Relaxed structures: Ge3N4

In Ge3N4, one Ge atom in 12 was replaced by Si or In. All runs used one cell of 28 atoms, in which the atoms and the lattice relaxed.

Si substituting for Ge in Ge3N4 (P63/m), 1 in 12, relaxed in PBEsol (GPAW):
28
Lattice="0 0 6.1655 8.055 -0.0095 0 4.0193 6.9708 0" pbc="T T T"
N 2.584 0.173 0.769
N 6.571 2.11 0.843
Ge 8.304 2.812 0.787
N 8.054 4.64 0.779
N 2.885 4.658 0.782
Ge 6.342 5.311 0.773
Ge 9.485 5.805 0.783
Ge 2.63 1.177 2.312
Si 5.726 1.637 2.312
N 4.107 2.287 2.312
N 9.21 2.299 2.312
Ge 3.759 4.105 2.312
N 5.441 4.871 2.312
N 9.542 6.859 2.312
N 6.571 2.11 3.781
Ge 8.304 2.812 3.837
N 8.054 4.64 3.845
N 2.885 4.658 3.842
Ge 9.485 5.805 3.842
N 2.584 0.173 3.855
Ge 6.342 5.311 3.851
Ge 2.577 1.181 5.395
Ge 5.726 1.67 5.395
N 9.119 2.247 5.395
N 4.008 2.333 5.395
Ge 3.735 4.149 5.395
N 5.46 4.826 5.395
N 9.547 6.797 5.395

In substituting for Ge in Ge3N4 (P63/m), 1 in 12, spin-polarized, relaxed in PBEsol (GPAW):
28
Lattice="0 0 6.2532 8.2325 0.0387 0 4.1498 7.0665 0" pbc="T T T"
N 6.891 2.164 0.651
Ge 8.549 2.883 0.735
N 8.233 4.714 0.74
N 2.6 0.201 0.785
N 3.015 4.782 0.756
Ge 6.503 5.408 0.778
Ge 9.697 5.858 0.77
Ge 2.581 1.227 2.345
In 5.886 1.733 2.345
N 3.955 2.441 2.345
N 9.314 2.359 2.345
Ge 3.821 4.27 2.345
N 5.605 4.906 2.345
N 9.656 6.761 2.345
N 2.6 0.201 3.904
N 8.233 4.714 3.95
N 3.015 4.782 3.934
Ge 6.503 5.408 3.912
Ge 9.697 5.858 3.92
N 6.891 2.164 4.039
Ge 8.549 2.883 3.955
Ge 2.72 1.207 5.472
Ge 5.942 1.651 5.472
N 4.197 2.358 5.472
N 9.559 2.484 5.472
Ge 3.882 4.204 5.472
N 5.592 4.964 5.472
N 9.666 6.889 5.472
